TiMo6 (C2/m)

The starting structure is that of Mo (Im-3m), with 1/7 of the Mo replaced by Ti in one ordered arrangement.

The DFT code relaxed the cell in PBEsol, with the DFT code's soft PAW datasets, plane waves to 420 eV, Gaussian smearing of 0.1 eV. A copy was also relaxed with the machine-learned potential PET-OMat-S and r2SCAN.

Computing times, on virtual CPUs of a shared Intel Xeon (Granite Rapids) server
Method | k-points | One run
PBEsol | 14×9×9 | 3.1 min on 2 CPUs
r2SCAN | 14×9×9 | 1.9 min on 2 CPUs
PET-OMat-S | n/a | under 1 s on 1 CPU
One run is the wall time to compute the 7-atom cell from scratch, at fixed geometry with those k-points, plus any analysis of its bands, orbitals and charges, which differs between methods.

The density of states is a broadened average over interpolated bands, and can be 20% or more from the value at the Fermi level itself.

Formation energy (eV/atom): PBEsol gives −0.085, PET-OMat-S gives −0.077, r2SCAN gives −0.079
Volume per atom (Å³): PBEsol gives 15.31, PET-OMat-S gives 15.78, r2SCAN gives 15.64
Bulk modulus (GPa): PBEsol gives 253, PET-OMat-S gives 227
Density of states at E_F (states/eV per atom): PBEsol gives 0.61, r2SCAN gives 0.58
Shear modulus (GPa): PBEsol gives 106, PET-OMat-S gives 88
Debye temperature from elasticity (K): PBEsol gives 444, PET-OMat-S gives 407
Highest phonon at Γ (cm⁻¹): PBEsol gives 275, PET-OMat-S gives 259

It has no band gap in PBEsol, and the states at the Fermi level are mainly Mo d and Ti d.

At 0 K, PBEsol finds no imaginary vibration at the zone centre.

Monoclinic, C2/m (No. 12), with a = 17.917 Å, b = 4.412 Å, c = 2.726 Å, β = 96.0°
Ti 2c (0, 0, 1/2)
Mo 4i (0.2847, 0, 0.356), 4i (0.8572, 0, 0.063), 4i (0.5717, 0, 0.206)